Relaxed structures: GaAl4PSb4

Biaxial strain was applied to GaAl4PSb4 in the (0001) plane. Positive strain is tensile. Indices refer to the conventional cell of the ordered crystal (R3m). The atoms and the rest of the lattice relaxed, so that the only stress is the imposed one.

GaAl4PSb4 (R3m), relaxed in r2SCAN+SOC:
{"group": "R3m", "cell": {"a": 4.264, "c": 52.275}, "sites": [["Al", "3a", 0, 0, 0.0019], ["Al", "3a", 0, 0, 0.1981], ["Al", "3a", 0, 0, 0.4043], ["Al", "3a", 0, 0, 0.7955], ["Ga", "3a", 0, 0, 0.5999], ["P", "3a", 0, 0, 0.75], ["Sb", "3a", 0, 0, 0.147], ["Sb", "3a", 0, 0, 0.3532], ["Sb", "3a", 0, 0, 0.5493], ["Sb", "3a", 0, 0, 0.9509]]}

GaAl4PSb4 (R3m), +1% biaxial strain in the (0001) plane, relaxed in r2SCAN:
{"group": "R3m", "cell": {"a": 4.307, "c": 52.024}, "sites": [["Al", "3a", 0, 0, 0.0021], ["Al", "3a", 0, 0, 0.1982], ["Al", "3a", 0, 0, 0.4043], ["Al", "3a", 0, 0, 0.7956], ["Ga", "3a", 0, 0, 0.6001], ["P", "3a", 0, 0, 0.7499], ["Sb", "3a", 0, 0, 0.1469], ["Sb", "3a", 0, 0, 0.353], ["Sb", "3a", 0, 0, 0.5491], ["Sb", "3a", 0, 0, 0.9507]]}

GaAl4PSb4 (R3m), +1% biaxial strain in the (0001) plane, relaxed in PBEsol:
{"group": "R3m", "cell": {"a": 4.293, "c": 51.822}, "sites": [["Al", "3a", 0, 0, 0.2044], ["Al", "3a", 0, 0, 0.5955], ["Al", "3a", 0, 0, 0.8018], ["Al", "3a", 0, 0, 0.9979], ["Ga", "3a", 0, 0, 0.3999], ["P", "3a", 0, 0, 0.2503], ["Sb", "3a", 0, 0, 0.0493], ["Sb", "3a", 0, 0, 0.4509], ["Sb", "3a", 0, 0, 0.6469], ["Sb", "3a", 0, 0, 0.8532]]}

GaAl4PSb4 (R3m), +1% biaxial strain in the (0001) plane, relaxed in r2SCAN+SOC:
{"group": "R3m", "cell": {"a": 4.306, "c": 52.022}, "sites": [["Al", "3a", 0, 0, 0.0021], ["Al", "3a", 0, 0, 0.1982], ["Al", "3a", 0, 0, 0.4043], ["Al", "3a", 0, 0, 0.7956], ["Ga", "3a", 0, 0, 0.6001], ["P", "3a", 0, 0, 0.7499], ["Sb", "3a", 0, 0, 0.1469], ["Sb", "3a", 0, 0, 0.353], ["Sb", "3a", 0, 0, 0.5491], ["Sb", "3a", 0, 0, 0.9507]]}

GaAl4PSb4 (R3m), +2% biaxial strain in the (0001) plane, relaxed in r2SCAN:
{"group": "R3m", "cell": {"a": 4.35, "c": 51.78}, "sites": [["Al", "3a", 0, 0, 0.2042], ["Al", "3a", 0, 0, 0.5956], ["Al", "3a", 0, 0, 0.8016], ["Al", "3a", 0, 0, 0.9978], ["Ga", "3a", 0, 0, 0.3998], ["P", "3a", 0, 0, 0.2501], ["Sb", "3a", 0, 0, 0.0494], ["Sb", "3a", 0, 0, 0.4511], ["Sb", "3a", 0, 0, 0.6472], ["Sb", "3a", 0, 0, 0.8532]]}

GaAl4PSb4 (R3m), +2% biaxial strain in the (0001) plane, relaxed in PBEsol:
{"group": "R3m", "cell": {"a": 4.336, "c": 51.549}, "sites": [["Al", "3a", 0, 0, 0.0023], ["Al", "3a", 0, 0, 0.1983], ["Al", "3a", 0, 0, 0.4046], ["Al", "3a", 0, 0, 0.7957], ["Ga", "3a", 0, 0, 0.6003], ["P", "3a", 0, 0, 0.7496], ["Sb", "3a", 0, 0, 0.1467], ["Sb", "3a", 0, 0, 0.3529], ["Sb", "3a", 0, 0, 0.549], ["Sb", "3a", 0, 0, 0.9506]]}

GaAl4PSb4 (R3m), +2% biaxial strain in the (0001) plane, relaxed in r2SCAN+SOC:
{"group": "R3m", "cell": {"a": 4.349, "c": 51.777}, "sites": [["Al", "3a", 0, 0, 0.0022], ["Al", "3a", 0, 0, 0.1983], ["Al", "3a", 0, 0, 0.4044], ["Al", "3a", 0, 0, 0.7958], ["Ga", "3a", 0, 0, 0.6002], ["P", "3a", 0, 0, 0.7499], ["Sb", "3a", 0, 0, 0.1468], ["Sb", "3a", 0, 0, 0.3528], ["Sb", "3a", 0, 0, 0.5489], ["Sb", "3a", 0, 0, 0.9506]]}

GaAl4PSb4 (R3m), +3% biaxial strain in the (0001) plane, relaxed in r2SCAN:
{"group": "R3m", "cell": {"a": 4.392, "c": 51.545}, "sites": [["Al", "3a", 0, 0, 0.204], ["Al", "3a", 0, 0, 0.5955], ["Al", "3a", 0, 0, 0.8015], ["Al", "3a", 0, 0, 0.9976], ["Ga", "3a", 0, 0, 0.3997], ["P", "3a", 0, 0, 0.2502], ["Sb", "3a", 0, 0, 0.0495], ["Sb", "3a", 0, 0, 0.4512], ["Sb", "3a", 0, 0, 0.6473], ["Sb", "3a", 0, 0, 0.8534]]}

GaAl4PSb4 (R3m), +3% biaxial strain in the (0001) plane, relaxed in PBEsol:
{"group": "R3m", "cell": {"a": 4.378, "c": 51.282}, "sites": [["Al", "3a", 0, 0, 0.0025], ["Al", "3a", 0, 0, 0.1985], ["Al", "3a", 0, 0, 0.4047], ["Al", "3a", 0, 0, 0.7959], ["Ga", "3a", 0, 0, 0.6004], ["P", "3a", 0, 0, 0.7496], ["Sb", "3a", 0, 0, 0.1465], ["Sb", "3a", 0, 0, 0.3527], ["Sb", "3a", 0, 0, 0.5488], ["Sb", "3a", 0, 0, 0.9505]]}

GaAl4PSb4 (R3m), +3% biaxial strain in the (0001) plane, relaxed in r2SCAN+SOC:
{"group": "R3m", "cell": {"a": 4.392, "c": 51.54}, "sites": [["Al", "3a", 0, 0, 0.2041], ["Al", "3a", 0, 0, 0.5955], ["Al", "3a", 0, 0, 0.8015], ["Al", "3a", 0, 0, 0.9976], ["Ga", "3a", 0, 0, 0.3997], ["P", "3a", 0, 0, 0.2502], ["Sb", "3a", 0, 0, 0.0495], ["Sb", "3a", 0, 0, 0.4512], ["Sb", "3a", 0, 0, 0.6473], ["Sb", "3a", 0, 0, 0.8534]]}

GaAl4PSb4 (R3m), +3% biaxial strain in the (0001) plane, other dimensions held, relaxed in r2SCAN:
{"group": "R3m", "cell": {"a": 4.392, "c": 52.277}, "sites": [["Al", "3a", 0, 0, 0.2042], ["Al", "3a", 0, 0, 0.5957], ["Al", "3a", 0, 0, 0.8017], ["Al", "3a", 0, 0, 0.9978], ["Ga", "3a", 0, 0, 0.3998], ["P", "3a", 0, 0, 0.2499], ["Sb", "3a", 0, 0, 0.0494], ["Sb", "3a", 0, 0, 0.4511], ["Sb", "3a", 0, 0, 0.6472], ["Sb", "3a", 0, 0, 0.8532]]}

GaAl4PSb4 (R3m), +3% biaxial strain in the (0001) plane, other dimensions held, relaxed in PBEsol:
{"group": "R3m", "cell": {"a": 4.378, "c": 52.103}, "sites": [["Al", "3a", 0, 0, 0.0022], ["Al", "3a", 0, 0, 0.1983], ["Al", "3a", 0, 0, 0.4045], ["Al", "3a", 0, 0, 0.7958], ["Ga", "3a", 0, 0, 0.6002], ["P", "3a", 0, 0, 0.7499], ["Sb", "3a", 0, 0, 0.1467], ["Sb", "3a", 0, 0, 0.3529], ["Sb", "3a", 0, 0, 0.5489], ["Sb", "3a", 0, 0, 0.9506]]}

GaAl4PSb4 (R3m), +3% biaxial strain in the (0001) plane, other dimensions held, relaxed in r2SCAN+SOC:
{"group": "R3m", "cell": {"a": 4.392, "c": 52.275}, "sites": [["Al", "3a", 0, 0, 0.2042], ["Al", "3a", 0, 0, 0.5957], ["Al", "3a", 0, 0, 0.8017], ["Al", "3a", 0, 0, 0.9978], ["Ga", "3a", 0, 0, 0.3998], ["P", "3a", 0, 0, 0.25], ["Sb", "3a", 0, 0, 0.0494], ["Sb", "3a", 0, 0, 0.4511], ["Sb", "3a", 0, 0, 0.6472], ["Sb", "3a", 0, 0, 0.8532]]}
